Relaxed structures: InAlSb2

In InAlSb2, every Al atom was replaced by B or Ga. Each began in the structure of InAlSb2, and the atoms and the lattice relaxed within its symmetry.

InBSb2 (P-4m2), relaxed in PBEsol (VASP):
{"group": "P-4m2", "cell": {"a": 4.057, "c": 6.173}, "sites": [["B", "1c", 0.5, 0.5, 0.5], ["In", "1a", 0, 0, 0], ["Sb", "2g", 0, 0.5, 0.302]]}

InBSb2 (P-4m2), relaxed in LDA (GPAW):
{"group": "P-4m2", "cell": {"a": 4.007, "c": 6.083}, "sites": [["B", "1c", 0.5, 0.5, 0.5], ["In", "1a", 0, 0, 0], ["Sb", "2g", 0, 0.5, 0.3017]]}

InBSb2 (P-4m2), relaxed in LAK (VASP):
{"group": "P-4m2", "cell": {"a": 4.169, "c": 6.306}, "sites": [["B", "1c", 0.5, 0.5, 0.5], ["In", "1a", 0, 0, 0], ["Sb", "2g", 0, 0.5, 0.3]]}

InGaSb2 (P-4m2), relaxed in LAK (VASP):
{"group": "P-4m2", "cell": {"a": 4.575, "c": 6.518}, "sites": [["Ga", "1c", 0.5, 0.5, 0.5], ["In", "1a", 0, 0, 0], ["Sb", "2g", 0, 0.5, 0.2667]]}

InGaSb2 (P-4m2), held on the lattice of InAlSb2, relaxed in PBEsol (VASP):
{"group": "P-4m2", "cell": {"a": 4.484, "c": 6.332}, "sites": [["Ga", "1c", 0.5, 0.5, 0.5], ["In", "1a", 0, 0, 0], ["Sb", "2g", 0, 0.5, 0.267]]}

InGaSb2 (P-4m2), held on the lattice of InAlSb2, relaxed in LDA (GPAW):
{"group": "P-4m2", "cell": {"a": 4.428, "c": 6.245}, "sites": [["Ga", "1c", 0.5, 0.5, 0.5], ["In", "1a", 0, 0, 0], ["Sb", "2g", 0, 0.5, 0.2664]]}

InGaSb2 (P-4m2), held on the lattice of InAlSb2, relaxed in LAK (VASP):
{"group": "P-4m2", "cell": {"a": 4.572, "c": 6.486}, "sites": [["Ga", "1c", 0.5, 0.5, 0.5], ["In", "1a", 0, 0, 0], ["Sb", "2g", 0, 0.5, 0.2668]]}
